Trigonal Mg3Cu2ZnSi2 from first principles

Mg3Cu2ZnSi2 was derived from Mg3Ir2ZnSi2 (P3m1) by replacing Ir by Cu.

Method
Our DFT code relaxed the cell in r2SCAN, with our DFT code's soft PAW datasets, plane waves to 500 eV, Gaussian smearing of 0.1 eV. A copy was also relaxed with the hybrid HSE06 (our DFT code) and PBEsol (our DFT code).

Computing times, on virtual CPUs of a shared AMD EPYC server
Method | k-points | One run
r2SCAN (our DFT code) | 10×10×4 | 62 s on 1 CPU
PBEsol (our DFT code) | 10×10×4 | 34 s on 1 CPU
r2SCAN+rVV10 (our DFT code) | 10×10×4 | 2 min on 1 CPU
HSE06 (our DFT code) | 8×8×3 | 58 s on 4 CPUs
HISS+SOC (our DFT code) | 8×8×3 | 2.4 min on 12 CPUs
One run is the wall time to compute the 8-atom cell from scratch, at fixed geometry with those k-points, plus any analysis of its bands, orbitals and charges, which differs between methods.

A machine-learned potential finds that this structure, once disturbed, distorts and gains at least 50 meV per atom. HSE06 tends to make a metal's bands too wide and its moments too large, so a GGA is often nearer to measurement. The density of states is a broadened average over interpolated bands, and can be 20% or more from the value at the Fermi level itself.

Structure
data_Mg3Cu2ZnSi2
_symmetry_space_group_name_H-M 'P3m1'
_symmetry_Int_Tables_number 156
_cell_length_a 4.094
_cell_length_b 4.094
_cell_length_c 8.916
_cell_angle_alpha 90
_cell_angle_beta 90
_cell_angle_gamma 120
loop_
_atom_site_label
_atom_site_fract_x
_atom_site_fract_y
_atom_site_fract_z
Mg1 0 0 0.9975
Mg2 0 0 0.3326
Mg3 0.3333 0.6667 0.5286
Si1 0.6667 0.3333 0.1855
Si2 0.6667 0.3333 0.7174
Zn1 0.3333 0.6667 0.843
Cu1 0 0 0.6738
Cu2 0.3333 0.6667 0.1588

Properties
Method | Formation energy (eV/atom) | Volume per atom (Å³) | Bulk modulus (GPa) | Density of states at E_F (states/eV per atom)
r2SCAN | −0.018 | 16.18 | n/a | 0.25
HSE06 | −0.003 | 16.68 | n/a | 0.27
PBEsol | −0.048 | 16.01 | 54 | 0.29

It has no band gap in r2SCAN. It has none in HSE06 or HISS+SOC either. Local-orbital PBEsol in the program CP2K has no result, as it failed a test of convergence.

Stability
At 0 K, PBEsol finds no imaginary vibration at the zone centre, though the machine-learned potential PET-OMat-S finds it unstable, with imaginary vibration in a supercell of 32 atoms (down to 44i cm⁻¹).